Ag9InAuBi (P3m1)

This crystal was modelled from Ag9InSnBi (P3m1; itself made from Ag3In by substitution) by replacing Sn by Au.

We optimised the atoms and lattice with plane-wave PBE in our DFT code, keeping the symmetry. For comparison we relaxed it with the machine-learned potential PET-OMAD-S.

Computing times, on virtual CPUs of a shared Intel Xeon (Granite Rapids) server
Method | k-points | One run
PBE (our DFT code) | 6×6×4 | 3.7 min on 1 CPU
r2SCAN (VASP) | 6×6×4 | not given
PET-OMAD-S | n/a | under 1 s on 1 CPU
One run is the wall time to compute the 12-atom cell from scratch, at fixed geometry with those k-points, plus any analysis of its bands, orbitals and charges, which differs between methods.

The density of states is a broadened average over interpolated bands, and can be 20% or more from the value at the Fermi level itself.

The crystal is trigonal (P3m1). Its primitive cell in POSCAR format:
Ag9InAuBi
1.0
3.0152 -5.2224 0
3.0152 5.2224 0
0 0 7.3438
Ag In Au Bi
9 1 1 1
Direct
0.5044 0.4956 0.0115
0.3359 0.1679 0.6618
0.5044 0.0087 0.0115
0.8321 0.1679 0.6618
0.6727 0.8364 0.3266
0.8321 0.6641 0.6618
0.1636 0.8364 0.3266
0.9913 0.4956 0.0115
0.1636 0.3273 0.3266
0 0 0.9911
0.6667 0.3333 0.3394
0.3333 0.6667 0.6698

At 0 K, PET-OMAD-S finds no imaginary vibration in a supercell of 48 atoms.

Property | PBE | PET-OMAD-S
Formation energy (eV/atom) | −0.002 | 0.008
Volume per atom (Å³) | 19.27 | 18.00
Bulk modulus (GPa) | n/a | 98
Density of states within 0.4 eV of E_F (states/eV per atom) | 0.27 | n/a

It has no band gap in PBE. With 8×8×6 k-points in place of 6×6×4, PBE gives a density of states within 0.4 eV of E_F of 0.30 states/eV per atom.